Relaxed structures: SrInB2O6

One point defect at a time was put into SrInB2O6: B vacancy; Sr vacancy; O interstitial. The perfect cell has 40 atoms. Its lattice was held, and the atoms relaxed.

A neutral B vacancy in SrInB2O6 (R-3), 40-atom cell, relaxed in r2SCAN:
39
Lattice="5.0046 2.8894 -5.7622 0 -5.7788 -5.7622 -5.0046 2.8894 -5.7622" pbc="T T T"
O -1.339 -0.117 -13.313
B 0.009 0.098 -13.197
O 0.469 1.389 -13.167
O 0.894 -0.924 -12.945
Sr -2.438 1.466 -11.608
Sr 4.905 -2.859 -11.487
Sr -0.031 -2.828 -11.535
Sr 2.397 1.318 -11.493
O 3.582 -0.95 -10.172
O 2.233 -2.711 -10.131
O -3.405 -0.29 -9.962
O -0.319 1.467 -10.038
O -0.794 3.825 -9.963
O -3.147 -2.655 -9.871
B -2.593 -1.404 -9.875
O -1.221 -1.241 -9.916
B 0.1 2.786 -9.901
O 1.445 3.022 -9.869
O 2.407 -1.442 -9.745
In -2.494 -4.278 -8.604
In -2.44 4.178 -8.594
In -0.266 0.029 -8.467
O 0.654 -1.646 -7.571
O 3.17 0.356 -7.567
B 0.082 -2.891 -7.457
B 2.382 1.47 -7.453
O 0.882 -3.999 -7.365
O 1.019 1.319 -7.372
O -1.278 -3.015 -7.309
B -2.582 1.435 -7.29
O -3.946 1.466 -7.299
O -1.858 2.598 -7.344
O 2.947 2.71 -7.295
O -1.906 0.24 -7.208
O -0.576 -1.145 -4.212
O 1.38 0.205 -4.234
B 0.008 0.097 -4.146
O -0.755 1.229 -4.096
In 0.016 -2.693 -2.843

A neutral B vacancy in SrInB2O6 (R-3), 40-atom cell, relaxed in PBEsol:
39
Lattice="4.9958 2.8844 -5.7441 0 -5.7687 -5.7441 -4.9958 2.8844 -5.7441" pbc="T T T"
O -1.347 -0.082 -13.27
B 0.011 0.097 -13.156
O 0.505 1.38 -13.12
O 0.872 -0.951 -12.908
Sr -0.022 -2.839 -11.496
Sr 4.892 -2.849 -11.455
Sr 2.417 1.333 -11.461
O 3.576 -0.933 -10.161
O 2.241 -2.706 -10.118
O -0.377 1.477 -10.004
O -1.209 -1.268 -9.888
O -3.386 -0.284 -9.931
B 0.089 2.784 -9.862
O -0.773 3.855 -9.919
O -3.161 -2.659 -9.845
B -2.588 -1.413 -9.844
O 1.446 2.98 -9.834
O 2.409 -1.438 -9.729
In -2.497 -4.279 -8.581
In -2.433 4.18 -8.559
In -0.273 0.028 -8.448
O 0.657 -1.642 -7.553
O 3.166 0.334 -7.534
B 0.072 -2.887 -7.439
O 1.014 1.32 -7.355
B 2.383 1.458 -7.434
O 0.869 -4.001 -7.335
O -1.293 -3.002 -7.286
B -2.575 1.444 -7.261
O -3.944 1.481 -7.271
O -1.843 2.608 -7.303
O 2.958 2.699 -7.272
O -1.904 0.242 -7.18
Sr 2.536 -1.425 -5.829
O -0.574 -1.147 -4.198
O 1.391 0.204 -4.222
B 0.014 0.098 -4.126
O -0.75 1.235 -4.082
In 0.024 -2.692 -2.826

A neutral Sr vacancy in SrInB2O6 (R-3), 40-atom cell, relaxed in r2SCAN:
{"group": "R-3", "cell": {"a": 10.009, "c": 17.287}, "sites": [["B", "6c", 0, 0, 0.2372], ["B", "18f", 0.0015, 0.4985, 0.2382], ["In", "3b", 0, 0, 0.5], ["In", "9d", 0, 0.5, 0.5], ["O", "18f", 0.013, 0.6438, 0.7608], ["O", "18f", 0.0146, 0.1431, 0.7598], ["O", "18f", 0.0253, 0.2124, 0.0951], ["O", "18f", 0.0393, 0.8518, 0.5754], ["Sr", "9e", 0, 0.5, 0]]}

A neutral Sr vacancy in SrInB2O6 (R-3), 40-atom cell, relaxed in PBEsol:
{"group": "R-3", "cell": {"a": 9.992, "c": 17.232}, "sites": [["B", "6c", 0, 0, 0.2375], ["B", "18f", 0.0015, 0.4988, 0.2379], ["In", "3b", 0, 0, 0.5], ["In", "9d", 0, 0.5, 0.5], ["O", "18f", 0.0118, 0.6439, 0.7604], ["O", "18f", 0.0135, 0.1433, 0.7593], ["O", "18f", 0.025, 0.2106, 0.0956], ["O", "18f", 0.0377, 0.8503, 0.5756], ["Sr", "9e", 0, 0.5, 0]]}

A neutral O interstitial in SrInB2O6 (R-3), 40-atom cell, relaxed in r2SCAN:
41
Lattice="5.0046 2.8894 -5.7622 0 -5.7788 -5.7622 -5.0046 2.8894 -5.7622" pbc="T T T"
In 2.398 -1.35 -14.413
O 0.62 -1.135 -13.207
B -0.173 -0.021 -13.187
O 0.4 1.218 -13.152
O -1.532 -0.173 -13.078
Sr 2.283 1.56 -11.511
Sr 0.03 5.475 -11.47
Sr -2.275 1.67 -11.374
O -0.226 1.585 -10.12
O 1.278 3.379 -10.084
O 3.939 -1.4 -9.982
O 1.809 -0.377 -9.961
B -0.005 2.93 -9.967
O -1.062 3.791 -10.005
O 1.951 -2.73 -9.894
O -3.089 -2.55 -9.921
B 2.575 -1.506 -9.914
B -2.449 -1.347 -9.881
O -1.077 -1.311 -9.939
O -3.176 -0.192 -9.861
In 0.052 0.05 -8.777
O 1.099 -1.391 -7.488
O 0.57 -4.248 -7.373
O -1.546 0.283 -7.376
B -2.413 1.349 -7.427
O 1.197 1.302 -7.447
B 2.553 1.513 -7.426
O -1.916 2.623 -7.413
O -1.525 -2.984 -7.306
O 3.438 0.484 -7.329
O -3.76 1.137 -7.35
O 2.969 2.807 -7.324
B -0.24 -3.222 -7.153
O 0.508 -2.098 -6.503
Sr 0.018 2.842 -5.771
O -0.913 1.141 -4.159
O -0.734 -1.227 -4.106
B -0.146 0.01 -4.095
O 1.214 0.126 -4.138
In 0.013 -2.901 -2.961
In 2.397 1.382 -2.842

A neutral O interstitial in SrInB2O6 (R-3), 40-atom cell, relaxed in PBEsol:
41
Lattice="4.9958 2.8844 -5.7441 0 -5.7687 -5.7441 -4.9958 2.8844 -5.7441" pbc="T T T"
In 2.395 -1.348 -14.369
O 0.612 -1.15 -13.168
B -0.167 -0.02 -13.151
O 0.428 1.214 -13.113
O -1.533 -0.153 -13.037
Sr 2.277 1.55 -11.469
Sr 0.028 5.469 -11.429
Sr -2.268 1.668 -11.326
O -0.215 1.577 -10.111
O 1.287 3.378 -10.076
O -1.061 3.789 -9.991
O 1.921 -2.724 -9.852
O -3.098 -2.547 -9.897
B 2.565 -1.505 -9.87
O 3.934 -1.415 -9.945
B -2.447 -1.346 -9.851
O -1.07 -1.322 -9.914
O 1.81 -0.363 -9.924
B 0.001 2.927 -9.949
O -3.164 -0.181 -9.83
In 0.041 0.049 -8.752
O 1.1 -1.356 -7.429
O -1.566 0.265 -7.356
B -2.416 1.35 -7.41
O 1.182 1.301 -7.412
B 2.546 1.502 -7.405
O -1.891 2.619 -7.393
O 0.564 -4.253 -7.347
O -1.529 -2.968 -7.279
O 3.423 0.461 -7.306
O -3.771 1.165 -7.331
O 2.976 2.797 -7.303
B -0.24 -3.216 -7.131
O 0.522 -2.105 -6.471
Sr 0.018 2.838 -5.751
O -0.742 -1.226 -4.105
B -0.142 0.011 -4.079
O 1.225 0.113 -4.12
O -0.899 1.154 -4.143
In 0.012 -2.897 -2.954
In 2.399 1.381 -2.83
